Relaxed structures: ZrInSb2

One point defect at a time was put into ZrInSb2: In-on-Zr antisite; Zr-on-Sb antisite (5-fold site); H interstitial. The perfect cell has 24 atoms. Its lattice was held, and the atoms relaxed.

A neutral In-on-Zr antisite in ZrInSb2 (Amm2), 24-atom cell, relaxed in r2SCAN:
{"group": "Imm2", "cell": {"a": 8.648, "b": 12.098, "c": 11.52}, "sites": [["In", "2a", 0, 0, 0.0527], ["In", "4c", 0.2328, 0, 0.824], ["In", "8e", 0.2484, 0.1676, 0.3083], ["Sb", "2a", 0, 0, 0.3091], ["Sb", "2b", 0, 0.5, 0.7904], ["Sb", "4c", 0.25, 0, 0.5692], ["Sb", "4d", 0, 0.1712, 0.7668], ["Sb", "4d", 0, 0.3363, 0.288], ["Sb", "8e", 0.244, 0.3274, 0.5614], ["Zr", "2b", 0, 0.5, 0.4966], ["Zr", "4d", 0, 0.1648, 0.4975], ["Zr", "4d", 0, 0.3413, 0.9982]]}

A neutral In-on-Zr antisite in ZrInSb2 (Amm2), 24-atom cell, relaxed in PBEsol:
{"group": "Imm2", "cell": {"a": 8.611, "b": 11.904, "c": 11.314}, "sites": [["In", "2a", 0, 0, 0.0454], ["In", "4c", 0.2327, 0, 0.829], ["In", "8e", 0.2484, 0.1675, 0.3126], ["Sb", "2a", 0, 0, 0.3043], ["Sb", "2b", 0, 0.5, 0.7844], ["Sb", "4c", 0.2486, 0, 0.5695], ["Sb", "4d", 0, 0.1716, 0.7646], ["Sb", "4d", 0, 0.3377, 0.2839], ["Sb", "8e", 0.2427, 0.3265, 0.562], ["Zr", "2b", 0, 0.5, 0.4975], ["Zr", "4d", 0, 0.1641, 0.4966], ["Zr", "4d", 0, 0.341, 0.9991]]}

A neutral Zr-on-Sb antisite (5-fold site) in ZrInSb2 (Amm2), 24-atom cell, relaxed in r2SCAN:
{"group": "Imm2", "cell": {"a": 8.648, "b": 12.098, "c": 11.52}, "sites": [["In", "2a", 0, 0, 0.0392], ["In", "2b", 0, 0.5, 0.5641], ["In", "4d", 0, 0.1735, 0.5694], ["In", "4d", 0, 0.3343, 0.0595], ["Sb", "2b", 0, 0.5, 0.3226], ["Sb", "4c", 0.2468, 0, 0.564], ["Sb", "4d", 0, 0.1517, 0.3222], ["Sb", "4d", 0, 0.3308, 0.8172], ["Sb", "8e", 0.2477, 0.1652, 0.0365], ["Zr", "2a", 0, 0, 0.7718], ["Zr", "4c", 0.2485, 0.5, 0.7447], ["Zr", "8e", 0.2292, 0.3208, 0.2543]]}

A neutral Zr-on-Sb antisite (5-fold site) in ZrInSb2 (Amm2), 24-atom cell, relaxed in PBEsol:
{"group": "Imm2", "cell": {"a": 8.611, "b": 11.904, "c": 11.314}, "sites": [["In", "2a", 0, 0, 0.0474], ["In", "2b", 0, 0.5, 0.5688], ["In", "4d", 0, 0.175, 0.5748], ["In", "4d", 0, 0.3345, 0.0629], ["Sb", "2b", 0, 0.5, 0.3215], ["Sb", "4c", 0.2458, 0, 0.5553], ["Sb", "4d", 0, 0.1537, 0.3221], ["Sb", "4d", 0, 0.3293, 0.8167], ["Sb", "8e", 0.2475, 0.1647, 0.0321], ["Zr", "2a", 0, 0, 0.7726], ["Zr", "4c", 0.2491, 0.5, 0.7483], ["Zr", "8e", 0.2299, 0.3229, 0.2541]]}

A neutral H interstitial in ZrInSb2 (Amm2), 24-atom cell, relaxed in r2SCAN:
{"group": "Imm2", "cell": {"a": 8.648, "b": 12.098, "c": 11.52}, "sites": [["H", "2a", 0, 0, 0.5371], ["In", "4c", 0.2494, 0, 0.8141], ["In", "8e", 0.2495, 0.1661, 0.3104], ["Sb", "2a", 0, 0, 0.285], ["Sb", "2b", 0, 0.5, 0.7883], ["Sb", "4c", 0.2325, 0.5, 0.0695], ["Sb", "4d", 0, 0.1662, 0.7868], ["Sb", "4d", 0, 0.3331, 0.2883], ["Sb", "8e", 0.2487, 0.3333, 0.565], ["Zr", "2a", 0, 0, 0.9985], ["Zr", "2b", 0, 0.5, 0.4992], ["Zr", "4d", 0, 0.1627, 0.498], ["Zr", "4d", 0, 0.3297, 0.9959]]}

A neutral H interstitial in ZrInSb2 (Amm2), 24-atom cell, relaxed in PBEsol:
{"group": "Imm2", "cell": {"a": 8.611, "b": 11.904, "c": 11.314}, "sites": [["H", "2a", 0, 0, 0.5465], ["In", "4c", 0.2494, 0, 0.8173], ["In", "8e", 0.2495, 0.1663, 0.3141], ["Sb", "2a", 0, 0, 0.2824], ["Sb", "2b", 0, 0.5, 0.7837], ["Sb", "4c", 0.233, 0.5, 0.0687], ["Sb", "4d", 0, 0.1661, 0.7823], ["Sb", "4d", 0, 0.3331, 0.2827], ["Sb", "8e", 0.2485, 0.3335, 0.5644], ["Zr", "2a", 0, 0, 0.9987], ["Zr", "2b", 0, 0.5, 0.4988], ["Zr", "4d", 0, 0.1631, 0.4985], ["Zr", "4d", 0, 0.329, 0.9961]]}
